Orthorhombic Fe2Ir5Si from first principles

This crystal was derived from Fe2Rh5Si (Pbam) by replacing Rh by Ir.

Method
We optimised the atoms and lattice with plane-wave r2SCAN, keeping the symmetry. For comparison we relaxed it with the hybrid HSE06 and PBEsol.

Computing times, on virtual CPUs of a shared AMD EPYC server
Method | k-points | One run
r2SCAN | 6×3×8 | 98 s on 2 CPUs
PBEsol | 6×3×8 | 68 s on 2 CPUs
HSE06 | 6×3×8 | 92 s on 16 CPUs
PBEsol+DMFT (w2dynamics) | 8×6×4 | not given
One run is the wall time to compute the 16-atom cell from scratch, at fixed geometry with those k-points, plus any analysis of its bands, orbitals and charges, which differs between methods. DMFT's k-points and times are for primitive cells, which can have fewer atoms, and one run covers its bands and all the iterations of its loop.

r2SCAN tends to overstate a metal's moments. HSE06 tends to make a metal's bands too wide and its moments too large, so a GGA is often nearer to measurement. The density of states is a broadened average over interpolated bands, and can be 20% or more from the value at the Fermi level itself. Bulk Fe2Ir5Si was computed with parallel spins. At its relaxed geometry under PBEsol, the lower of two antiparallel starts ends about 250 meV per magnetic atom lower, so the moment, gap and stability given are not the ground state's. That test may not hold for r2SCAN, which finds much larger moments.

Structure
{"space_group": "Pbam (No. 55)", "abc_angstrom": [5.263, 10.231, 4.034], "angles": [90, 90, 90], "sites": [["Si", "2d", 0, 0.5, 0.5], ["Fe", "4g", 0.1632, 0.1375, 0], ["Ir", "2b", 0, 0, 0.5], ["Ir", "4g", 0.1743, 0.3931, 0], ["Ir", "4h", 0.3944, 0.2329, 0.5]]}

Stability
At 0 K, PBEsol finds no imaginary vibration at the zone centre.

Properties
Property | r2SCAN | HSE06 | PBEsol
Formation energy (eV/atom) | −0.254 | −0.428 | −0.162
Spin moment per atom (μB) | 1.13 | 1.20 | 0.83
Volume per atom (Å³) | 13.58 | 13.55 | 13.20
Bulk modulus (GPa) | 286 | n/a | 256
Density of states within 0.4 eV of E_F (states/eV per atom) | 0.59 | 0.29 | 1.12
Shear modulus (GPa) | 104 | n/a | 121

It has no band gap in r2SCAN. It has none in HSE06 either. Dynamical mean-field theory (PBEsol+DMFT in w2dynamics; U = 6.6 eV and J = 0.82 eV on Fe d) describes the paramagnet at 600 K. Such results depend on U and J. The paramagnet is a bad metal, in which d electrons of Fe scatter too strongly to form quasiparticles, so it has no mass enhancement. It has unscreened d moments of up to 2.4 μB.